Relaxed structures: Sb

In pure Sb, one Sb atom in 32 was replaced by Al, Co or Cu. All runs used one cell of 32 atoms, in which the atoms and the lattice relaxed.

Sb (R-3m), relaxed in PBEsol (our DFT code):
{"group": "R-3m", "cell": {"a": 4.319, "c": 11.059}, "sites": [["Sb", "6c", 0, 0, 0.2359]]}

Sb (R-3m), relaxed in MS-B86bl (VASP):
{"group": "R-3m", "cell": {"a": 4.344, "c": 11.046}, "sites": [["Sb", "6c", 0, 0, 0.2372]]}

Al substituting for Sb in Sb (R-3m), 1 in 32, relaxed in PBEsol (our DFT code):
{"group": "R3m", "cell": {"a": 17.113, "c": 11.134}, "sites": [["Al", "3a", 0, 0, 0.7578], ["Sb", "3a", 0, 0, 0.2368], ["Sb", "9b", 0.079, 0.1581, 0.8943], ["Sb", "9b", 0.0833, 0.1667, 0.4313], ["Sb", "9b", 0.1618, 0.0809, 0.5747], ["Sb", "9b", 0.1663, 0.0831, 0.0966], ["Sb", "9b", 0.1668, 0.3336, 0.5704], ["Sb", "9b", 0.1671, 0.3342, 0.0974], ["Sb", "18c", 0.0006, 0.25, 0.2366], ["Sb", "18c", 0.0009, 0.25, 0.7654]]}

Al substituting for Sb in Sb (R-3m), 1 in 32, relaxed in r2SCAN (our DFT code):
{"group": "R3m", "cell": {"a": 17.18, "c": 11.761}, "sites": [["Al", "3a", 0, 0, 0.7635], ["Sb", "3a", 0, 0, 0.2302], ["Sb", "9b", 0.0793, 0.1586, 0.8875], ["Sb", "9b", 0.0832, 0.1665, 0.4371], ["Sb", "9b", 0.1612, 0.0806, 0.5713], ["Sb", "9b", 0.1665, 0.0833, 0.1008], ["Sb", "9b", 0.167, 0.334, 0.5649], ["Sb", "9b", 0.1676, 0.3353, 0.1051], ["Sb", "18c", 0.0001, 0.2498, 0.2317], ["Sb", "18c", 0.0007, 0.25, 0.7693]]}

Al substituting for Sb in Sb (R-3m), 1 in 32, relaxed in HSE06 (our DFT code):
{"group": "R3m", "cell": {"a": 17.084, "c": 11.682}, "sites": [["Al", "3a", 0, 0, 0.7642], ["Sb", "3a", 0, 0, 0.2304], ["Sb", "9b", 0.0795, 0.159, 0.8886], ["Sb", "9b", 0.0833, 0.1665, 0.4367], ["Sb", "9b", 0.1614, 0.0807, 0.5709], ["Sb", "9b", 0.1666, 0.0833, 0.1006], ["Sb", "9b", 0.1669, 0.3339, 0.5651], ["Sb", "9b", 0.1676, 0.3351, 0.1045], ["Sb", "18c", 0.0002, 0.2499, 0.2318], ["Sb", "18c", 0.0007, 0.2499, 0.7693]]}

Al substituting for Sb in Sb (R-3m), 1 in 32, relaxed in LDA (CP2K):
{"group": "R3m", "cell": {"a": 17.027, "c": 11.204}, "sites": [["Al", "3a", 0, 0, 0.7613], ["Sb", "3a", 0, 0, 0.2348], ["Sb", "9b", 0.0791, 0.1581, 0.8926], ["Sb", "9b", 0.0833, 0.1667, 0.4327], ["Sb", "9b", 0.1618, 0.0809, 0.5733], ["Sb", "9b", 0.1664, 0.0832, 0.0979], ["Sb", "9b", 0.1668, 0.3336, 0.5687], ["Sb", "9b", 0.1673, 0.3345, 0.0994], ["Sb", "18c", 0.0004, 0.25, 0.2351], ["Sb", "18c", 0.0008, 0.2499, 0.7666]]}

Co substituting for Sb in Sb (R-3m), 1 in 32, relaxed in PBEsol (our DFT code):
{"group": "R3m", "cell": {"a": 16.99, "c": 10.99}, "sites": [["Co", "3a", 0, 0, 0.7402], ["Sb", "3a", 0, 0, 0.2374], ["Sb", "9b", 0.0008, 0.5004, 0.239], ["Sb", "9b", 0.0694, 0.1389, 0.8743], ["Sb", "9b", 0.0829, 0.1657, 0.43], ["Sb", "9b", 0.1458, 0.0729, 0.5928], ["Sb", "9b", 0.1641, 0.0821, 0.0905], ["Sb", "9b", 0.1704, 0.3408, 0.107], ["Sb", "18c", 0.0004, 0.2496, 0.2405], ["Sb", "18c", 0.0007, 0.2509, 0.7631]]}

Co substituting for Sb in Sb (R-3m), 1 in 32, relaxed in r2SCAN (our DFT code):
{"group": "R3m", "cell": {"a": 17.062, "c": 11.617}, "sites": [["Co", "3a", 0, 0, 0.7395], ["Sb", "3a", 0, 0, 0.2317], ["Sb", "9b", 0.0691, 0.1383, 0.8701], ["Sb", "9b", 0.0832, 0.1664, 0.4355], ["Sb", "9b", 0.1516, 0.0758, 0.5812], ["Sb", "9b", 0.1652, 0.0826, 0.0985], ["Sb", "9b", 0.1668, 0.3336, 0.5655], ["Sb", "9b", 0.1692, 0.3385, 0.1147], ["Sb", "18c", 0.0008, 0.2498, 0.7682], ["Sb", "18c", 0.0838, 0.4158, 0.9038]]}

Co substituting for Sb in Sb (R-3m), 1 in 32, relaxed in HSE06 (our DFT code):
{"group": "R3m", "cell": {"a": 16.968, "c": 11.576}, "sites": [["Co", "3a", 0, 0, 0.7375], ["Sb", "3a", 0, 0, 0.2321], ["Sb", "9b", 0.0693, 0.1385, 0.8722], ["Sb", "9b", 0.0835, 0.167, 0.435], ["Sb", "9b", 0.154, 0.077, 0.5778], ["Sb", "9b", 0.1657, 0.0828, 0.0994], ["Sb", "9b", 0.1669, 0.3337, 0.5664], ["Sb", "9b", 0.1685, 0.3371, 0.114], ["Sb", "18c", 0.0005, 0.2488, 0.7688], ["Sb", "18c", 0.0837, 0.4152, 0.9039]]}

Co substituting for Sb in Sb (R-3m), 1 in 32, relaxed in LDA (CP2K):
{"group": "R3m", "cell": {"a": 16.922, "c": 11.043}, "sites": [["Co", "3a", 0, 0, 0.7407], ["Sb", "3a", 0, 0, 0.2357], ["Sb", "9b", 0.0006, 0.5003, 0.2372], ["Sb", "9b", 0.0698, 0.1397, 0.8736], ["Sb", "9b", 0.083, 0.166, 0.4316], ["Sb", "9b", 0.1472, 0.0736, 0.5894], ["Sb", "9b", 0.1643, 0.0822, 0.0928], ["Sb", "9b", 0.1699, 0.3397, 0.1084], ["Sb", "18c", 0.0007, 0.2509, 0.7648], ["Sb", "18c", 0.0838, 0.4171, 0.906]]}

Cu substituting for Sb in Sb (R-3m), 1 in 32, relaxed in PBEsol (our DFT code):
{"group": "R3m", "cell": {"a": 17.048, "c": 11.059}, "sites": [["Cu", "3a", 0, 0, 0.7538], ["Sb", "3a", 0, 0, 0.2373], ["Sb", "9b", 0.0002, 0.5001, 0.2374], ["Sb", "9b", 0.0747, 0.1494, 0.8846], ["Sb", "9b", 0.0829, 0.1658, 0.4316], ["Sb", "9b", 0.1582, 0.0791, 0.5817], ["Sb", "9b", 0.1654, 0.0827, 0.0947], ["Sb", "9b", 0.1678, 0.3357, 0.0991], ["Sb", "18c", 0.0007, 0.2495, 0.2385], ["Sb", "18c", 0.0019, 0.2511, 0.7651]]}

Cu substituting for Sb in Sb (R-3m), 1 in 32, relaxed in MS-B86bl (VASP):
{"group": "R3m", "cell": {"a": 17.144, "c": 11.033}, "sites": [["Cu", "3a", 0, 0, 0.7536], ["Sb", "3a", 0, 0, 0.239], ["Sb", "9b", 0.0002, 0.5001, 0.239], ["Sb", "9b", 0.0746, 0.1493, 0.8863], ["Sb", "9b", 0.0829, 0.1658, 0.43], ["Sb", "9b", 0.1578, 0.0789, 0.5831], ["Sb", "9b", 0.1656, 0.0828, 0.0934], ["Sb", "9b", 0.1679, 0.3358, 0.0974], ["Sb", "18c", 0.0009, 0.2497, 0.2398], ["Sb", "18c", 0.0019, 0.251, 0.7635]]}

Cu substituting for Sb in Sb (R-3m), 1 in 32, relaxed in HSE06 (our DFT code) (doubtful: this method may have relaxed the cell to another structure than the given one):
{"group": "R3m", "cell": {"a": 17.067, "c": 11.744}, "sites": [["Cu", "3a", 0, 0, 0.8115], ["Sb", "3a", 0, 0, 0.2311], ["Sb", "9b", 0.0005, 0.5003, 0.765], ["Sb", "9b", 0.0804, 0.1609, 0.89], ["Sb", "9b", 0.0833, 0.1667, 0.4357], ["Sb", "9b", 0.1658, 0.0829, 0.1009], ["Sb", "9b", 0.1673, 0.3346, 0.5627], ["Sb", "9b", 0.1674, 0.0837, 0.565], ["Sb", "18c", 0.0008, 0.2496, 0.23], ["Sb", "18c", 0.0022, 0.2505, 0.7699]]}

Cu substituting for Sb in Sb (R-3m), 1 in 32, relaxed in LDA (CP2K):
{"group": "R3m", "cell": {"a": 16.981, "c": 11.116}, "sites": [["Cu", "3a", 0, 0, 0.758], ["Sb", "3a", 0, 0, 0.2356], ["Sb", "9b", 0.0752, 0.1504, 0.8837], ["Sb", "9b", 0.0829, 0.1658, 0.4335], ["Sb", "9b", 0.1597, 0.0799, 0.5793], ["Sb", "9b", 0.1655, 0.0828, 0.0965], ["Sb", "9b", 0.1667, 0.3334, 0.5688], ["Sb", "9b", 0.1676, 0.3352, 0.1002], ["Sb", "18c", 0.0005, 0.2494, 0.237], ["Sb", "18c", 0.002, 0.2511, 0.7665]]}
